Relaxed structures: TaTe4

Films of TaTe4 were cut with (100) or (110) faces. Each has the bulk's composition, and bare surfaces. The in-plane lattice was held at the bulk's, and all atoms relaxed.

The (100) surface of TaTe4 (P4/mcc), 13.0 Å film, relaxed in PBEsol (GPAW):
20
Lattice="6.4884 0 0 0 6.7727 0 0 0 23.7335" pbc="T T F"
Te 0.626 0 6.447
Te 5.863 3.386 6.447
Te 4.371 0 7.618
Te 2.118 3.386 7.618
Ta 0 1.693 8.649
Ta 0 5.08 8.649
Te 2.133 0 9.6
Te 4.355 3.386 9.6
Te 5.515 0 10.753
Te 0.973 3.386 10.753
Te 0.973 0 12.981
Te 5.515 3.386 12.981
Te 4.355 0 14.133
Te 2.133 3.386 14.133
Ta 0 1.693 15.085
Ta 0 5.08 15.085
Te 2.118 0 16.115
Te 4.371 3.386 16.115
Te 5.863 0 17.286
Te 0.626 3.386 17.286
